Crystal record: Mn2CrGaO6 (R3)

This crystal was derived from V2CrGaO6 (R3) by replacing V by Mn.

How was it computed?
We optimised the atoms and lattice with plane-wave PBEsol in VASP, keeping the symmetry. For comparison we relaxed it with the machine-learned potential PET-OMat-S and r2SCAN (VASP).

Computing times, on virtual CPUs of a shared Intel Xeon server
Method | k-points | One run
PBEsol (VASP) | 7×7×7 | 2.2 min on 6 CPUs
r2SCAN (VASP) | 7×7×7 | 5.8 min on 16 CPUs
PET-OMat-S | n/a | under 1 s on 1 CPU
One run is the wall time to compute the 10-atom cell from scratch, at fixed geometry with those k-points, plus any analysis of its bands, orbitals and charges, which differs between methods.

The formation energy's elemental references include antiferromagnetic fcc Mn. Optical values are for the mean permittivity over polarisations, from direct transitions, broadened by 0.1 eV or more, and lack excitons, local fields and phonons. They have a k-mesh of their own, which can leave them a few per cent off. The onset of absorption is not the band gap. In tests on known crystals, it was typically 23% too low in PBEsol and 8% too low in r2SCAN. Where d or f shells are partly filled, semilocal DFT can put their empty levels several eV too low, or make an insulator a metal, and the spectrum is then far off. They have a k-mesh of their own (10×10×10), which can leave them a few per cent off. In tests on transparent crystals, the index at 589 nm was typically 11% too high in PBEsol and 6% too high in r2SCAN. Bulk Mn2CrGaO6 was computed with one antiparallel order, which can lower its symmetry. At its relaxed geometry under PBEsol, the parallel order ends about 90 meV per magnetic atom higher, and no other order was tried.

Where are the atoms?
Trigonal, R3 (No. 146, hexagonal axes), with a = 4.962 Å, c = 13.664 Å
O 9b (0.0183, 0.3587, 0.0607), 9b (0.6561, 0.0248, 0.2248)
Mn 3a (0, 0, 0.2893), 3a (0, 0, 0.7990)
Cr 3a (0, 0, 0.4876)
Ga 3a (0, 0, 0.0001)

What is known of its stability?
At 0 K, PET-OMat-S finds no imaginary vibration in a supercell of 80 atoms.

What does the calculation predict?
Property | PBEsol | PET-OMat-S | r2SCAN
Band gap (eV) | 0.00 | n/a | 0.33
Formation energy (eV/atom) | −1.815 | n/a | −2.155
Spin moment per atom (μB) | 0.50 | n/a | 0.50
Volume per atom (Å³) | 9.71 | 10.49 | 9.92
Onset of strong absorption (10 per μm), in eV | n/a | n/a | 0.63
Reflectance at 589 nm (%) | 25.5 | n/a | 17.0

It has no band gap in PBEsol. The hybrid HSE06 in the program VASP has no result, as it failed a test of convergence. PBEsol+DMFT in the program w2dynamics has no result, as it moved more charge than its fixed density allows.